Relaxed structures: Ta3W3B4

In Ta3W3B4, one B atom in 12 (site 1 of 3) was replaced by N or Cl. All runs used one cell of 30 atoms, in which the atoms and the lattice relaxed.

Ta3W3B4 (Cm), relaxed in r2SCAN:
{"group": "Cm", "cell": {"a": 8.553, "b": 8.612, "c": 3.252, "beta": 90.01}, "sites": [["B", "2a", 0.0599, 0.5, 0.5], ["B", "2a", 0.2872, 0.5, 0.4998], ["B", "4b", 0.1765, 0.1108, 0.5], ["Ta", "2a", 0.4999, 0.5, 0.9998], ["Ta", "4b", 0.174, 0.3232, 0], ["W", "2a", 0.3499, 0, 0.0006], ["W", "4b", 0.4238, 0.2489, 0.4999]]}

Ta3W3B4 (Cm), relaxed in PBEsol:
{"group": "Cm", "cell": {"a": 8.522, "b": 8.578, "c": 3.238, "beta": 90.01}, "sites": [["B", "2a", 0.0596, 0.5, 0.5], ["B", "2a", 0.2875, 0.5, 0.4999], ["B", "4b", 0.1765, 0.1113, 0.5], ["Ta", "2a", 0.4999, 0.5, 0.9999], ["Ta", "4b", 0.174, 0.3233, 0], ["W", "2a", 0.3499, 0, 0.0005], ["W", "4b", 0.4238, 0.2489, 0.4999]]}

Ta3W3B4 (Cm), relaxed in r2SCAN+rVV10:
{"group": "Cm", "cell": {"a": 8.539, "b": 8.597, "c": 3.245, "beta": 90.01}, "sites": [["B", "2a", 0.0598, 0.5, 0.5001], ["B", "2a", 0.2873, 0.5, 0.4998], ["B", "4b", 0.1764, 0.111, 0.5], ["Ta", "2a", 0.4998, 0.5, 0.9997], ["Ta", "4b", 0.174, 0.3231, 0], ["W", "2a", 0.35, 0, 0.0007], ["W", "4b", 0.4238, 0.2489, 0.4999]]}

Ta3W3B4 (Cm), relaxed in HSE06:
{"group": "Cm", "cell": {"a": 8.535, "b": 8.595, "c": 3.249, "beta": 90.02}, "sites": [["B", "2a", 0.0596, 0.5, 0.5002], ["B", "2a", 0.2874, 0.5, 0.4997], ["B", "4b", 0.1766, 0.1108, 0.5], ["Ta", "2a", 0.5, 0.5, 0.9995], ["Ta", "4b", 0.174, 0.3232, 0], ["W", "2a", 0.3499, 0, 0.0009], ["W", "4b", 0.4238, 0.2488, 0.4999]]}

N substituting for B (site 1 of 3) in Ta3W3B4 (Cm), 1 in 12, relaxed in r2SCAN:
30
Lattice="-3.262 4.2881 -4.3245 3.262 4.2881 4.3245 6.4677 -4.2881 -4.2822" pbc="T T T"
Ta 3.257 1.467 -5.793
B 4.884 0 -4.601
W 4.857 -2.144 -3.603
W 1.618 2.133 -3.637
W 4.857 2.144 -3.603
W 3.242 0 -2.971
N -1.817 4.288 -2.969
W 6.505 0 -2.937
B 1.579 4.288 -2.454
B 4.852 4.288 -2.442
B 4.882 -0.977 -1.481
B 8.097 -0.987 -1.509
B 1.611 0.953 -1.526
B 4.882 0.977 -1.481
B 8.097 0.987 -1.509
Ta 3.242 2.777 -1.468
Ta 6.519 2.821 -1.468
Ta 3.242 5.799 -1.468
Ta 0.009 2.776 -1.443
Ta 0.009 5.8 -1.443
B 1.637 4.288 -0.473
B 4.872 4.288 -0.475
Ta 3.258 0 0.007
Ta 6.489 0 0.029
Ta 9.66 0 -0.019
W 1.615 2.133 0.65
W 4.88 2.155 0.687
W 1.615 6.443 0.65
W 3.237 4.288 1.32
B 4.873 3.335 2.798

N substituting for B (site 1 of 3) in Ta3W3B4 (Cm), 1 in 12, relaxed in PBEsol:
30
Lattice="-3.2301 4.2715 -4.2907 3.2301 4.2715 4.2907 6.4501 -4.2715 -4.2831" pbc="T T T"
Ta 3.248 1.475 -5.765
B 4.848 0 -4.576
Ta 3.232 4.272 -4.283
W 4.846 -2.134 -3.604
W 1.617 2.126 -3.629
W 4.846 2.134 -3.604
W 3.22 0 -2.965
W 6.481 0 -2.953
N -1.652 4.272 -2.87
B 1.595 4.272 -2.461
B 4.851 4.272 -2.451
B 4.859 -0.976 -1.495
B 8.066 -0.973 -1.517
B 1.595 0.964 -1.519
B 4.859 0.976 -1.495
B 8.066 0.973 -1.517
Ta -0.017 2.788 -1.476
Ta 3.226 2.768 -1.48
Ta 6.478 2.797 -1.474
Ta -0.017 5.755 -1.476
Ta 3.226 5.775 -1.48
B 1.616 4.272 -0.488
B 4.839 4.272 -0.485
Ta 3.246 0 -0.02
Ta 9.645 0 -0.024
W 1.599 2.133 0.634
W 1.599 6.41 0.634
W 4.848 2.146 0.662
W 3.209 4.272 1.301
B 4.825 3.307 2.771

N substituting for B (site 1 of 3) in Ta3W3B4 (Cm), 1 in 12, relaxed in r2SCAN+rVV10:
30
Lattice="-3.2512 4.2802 -4.3126 3.2512 4.2802 4.3126 6.4552 -4.2802 -4.277" pbc="T T T"
Ta 3.251 1.466 -5.781
B 4.87 0 -4.59
Ta 3.224 4.28 -4.287
W 4.848 -2.14 -3.599
W 1.616 2.129 -3.631
W 4.848 2.14 -3.599
W 3.234 0 -2.967
W 6.491 0 -2.937
N -1.786 4.28 -2.94
B 1.579 4.28 -2.453
B 4.844 4.28 -2.442
B 4.87 -0.976 -1.481
B 8.08 -0.983 -1.508
B 1.605 0.955 -1.522
B 4.87 0.976 -1.481
B 8.08 0.983 -1.508
Ta 3.234 2.772 -1.469
Ta 6.503 2.814 -1.469
Ta 3.234 5.788 -1.469
Ta 0.004 2.775 -1.448
Ta 0.004 5.786 -1.448
B 1.631 4.28 -0.476
B 4.86 4.28 -0.477
Ta 3.25 0 0.004
Ta 9.645 0 -0.019
W 1.609 2.131 0.646
W 1.609 6.429 0.646
W 4.867 2.151 0.681
W 3.229 4.28 1.313
B 4.857 3.325 2.791

N substituting for B (site 1 of 3) in Ta3W3B4 (Cm), 1 in 12, relaxed in HSE06:
30
Lattice="-3.2652 4.279 -4.3209 3.2652 4.279 4.3209 6.4581 -4.279 -4.2665" pbc="T T T"
Ta 3.257 1.456 -5.785
B 4.886 0 -4.591
Ta -0.014 4.279 -4.301
W 4.849 -2.14 -3.589
W 1.614 2.127 -3.628
W 4.849 2.14 -3.589
W 3.242 0 -2.961
N -1.867 4.279 -2.979
W 6.5 0 -2.919
B 1.574 4.279 -2.446
B 4.839 4.279 -2.432
B 4.877 -0.975 -1.472
B 8.089 -0.99 -1.502
B 1.612 0.948 -1.524
B 4.877 0.975 -1.472
B 8.089 0.99 -1.502
Ta 3.239 2.771 -1.458
Ta 6.522 2.823 -1.464
Ta 3.239 5.787 -1.458
Ta 0.014 2.769 -1.431
Ta 0.014 5.789 -1.431
B 1.638 4.279 -0.466
B 4.874 4.279 -0.468
Ta 6.483 0 0.036
Ta 9.645 0 -0.017
W 1.614 2.123 0.653
W 4.879 2.152 0.693
W 1.614 6.435 0.653
W 3.238 4.279 1.325
B 4.877 3.331 2.797

Cl substituting for B (site 1 of 3) in Ta3W3B4 (Cm), 1 in 12, relaxed in r2SCAN:
30
Lattice="-3.2701 4.3124 -4.354 3.2701 4.3124 4.354 6.5337 -4.3124 -4.349" pbc="T T T"
Ta 3.223 1.544 -5.799
B 4.923 0 -4.581
W 4.904 -2.158 -3.662
W 1.634 2.144 -3.679
W 4.904 2.158 -3.662
W 3.25 0 -3.017
W 6.565 0 -2.982
Cl -1.672 4.312 -2.795
B 1.614 4.312 -2.51
B 4.921 4.312 -2.509
B 8.144 -0.993 -1.557
B 8.144 0.993 -1.557
B 4.931 -0.982 -1.54
B 1.629 0.961 -1.538
B 4.931 0.982 -1.54
Ta 0.038 2.776 -1.451
Ta 3.276 2.798 -1.519
Ta 0.038 5.849 -1.451
Ta 3.276 5.827 -1.519
Ta 6.493 2.768 -1.445
B 1.651 4.312 -0.498
B 4.889 4.312 -0.484
Ta 3.371 0 -0.139
Ta 9.681 0 -0.14
Ta 6.545 0 -0.004
W 1.629 2.206 0.621
W 1.629 6.419 0.621
W 4.904 2.168 0.675
W 3.256 4.312 1.325
B 4.9 3.352 2.816

Cl substituting for B (site 1 of 3) in Ta3W3B4 (Cm), 1 in 12, relaxed in PBEsol:
30
Lattice="-3.2538 4.2937 -4.3333 3.2538 4.2937 4.3333 6.5048 -4.2937 -4.3313" pbc="T T T"
Ta 3.215 1.53 -5.778
B 4.892 0 -4.568
W 1.628 2.135 -3.664
W 4.882 -2.148 -3.647
W 4.882 2.148 -3.647
W 3.23 0 -3.006
W 6.534 0 -2.974
Cl -1.653 4.294 -2.763
B 1.611 4.294 -2.502
B 4.897 4.294 -2.501
B 8.11 -0.988 -1.551
B 8.11 0.988 -1.551
B 4.908 -0.98 -1.537
B 1.621 0.964 -1.53
B 4.908 0.98 -1.537
Ta 0.032 2.768 -1.452
Ta 3.262 2.784 -1.513
Ta 0.032 5.82 -1.452
Ta 3.262 5.803 -1.513
Ta 6.469 2.763 -1.445
B 1.641 4.294 -0.493
B 4.866 4.294 -0.484
Ta 3.352 0 -0.133
Ta 9.644 0 -0.13
Ta 6.514 0 -0.007
W 1.623 2.195 0.62
W 1.623 6.393 0.62
W 4.881 2.158 0.669
W 3.245 4.294 1.319
B 4.874 3.33 2.803

Cl substituting for B (site 1 of 3) in Ta3W3B4 (Cm), 1 in 12, relaxed in r2SCAN+rVV10:
30
Lattice="-3.263 4.3038 -4.3441 3.263 4.3038 4.3441 6.5188 -4.3038 -4.3387" pbc="T T T"
Ta 3.217 1.541 -5.789
B 4.911 0 -4.569
W 4.893 -2.154 -3.654
W 1.63 2.14 -3.671
W 4.893 2.154 -3.654
W 3.239 0 -3.012
W 6.552 0 -2.977
Cl -1.668 4.304 -2.776
B 1.611 4.304 -2.505
B 4.909 4.304 -2.504
B 8.127 -0.991 -1.552
B 8.127 0.991 -1.552
B 4.919 -0.979 -1.536
B 1.625 0.961 -1.533
B 4.919 0.979 -1.536
Ta 0.036 2.771 -1.451
Ta 3.269 2.791 -1.515
Ta 0.036 5.836 -1.451
Ta 3.269 5.816 -1.515
Ta 6.48 2.763 -1.445
B 1.647 4.304 -0.497
B 4.878 4.304 -0.484
Ta 3.36 0 -0.135
Ta 9.663 0 -0.135
Ta 6.53 0 -0.003
W 1.626 2.2 0.62
W 1.626 6.407 0.62
W 4.893 2.164 0.673
W 3.249 4.304 1.321
B 4.888 3.343 2.811

Cl substituting for B (site 1 of 3) in Ta3W3B4 (Cm), 1 in 12, relaxed in HSE06:
30
Lattice="-3.2693 4.3048 -4.3452 3.2693 4.3048 4.3452 6.5232 -4.3048 -4.3337" pbc="T T T"
Ta 3.218 1.537 -5.78
B 4.927 0 -4.585
W 1.632 2.139 -3.667
W 4.896 -2.156 -3.646
W 4.896 2.156 -3.646
W 3.256 0 -3.007
W 6.551 0 -2.968
Cl -1.695 4.305 -2.819
B 1.607 4.305 -2.499
B 4.913 4.305 -2.499
B 8.132 -0.995 -1.553
B 8.132 0.995 -1.553
B 4.926 -0.982 -1.531
B 1.629 0.956 -1.536
B 4.926 0.982 -1.531
Ta 3.273 2.795 -1.508
Ta 3.273 5.814 -1.508
Ta 0.035 2.778 -1.438
Ta 6.487 2.767 -1.435
Ta 0.035 5.832 -1.438
B 1.649 4.305 -0.49
B 4.885 4.305 -0.473
Ta 3.368 0 -0.13
Ta 9.663 0 -0.138
Ta 6.538 0 0.002
W 1.626 2.196 0.618
W 1.626 6.413 0.618
W 4.902 2.165 0.678
W 3.251 4.305 1.329
B 4.898 3.349 2.809
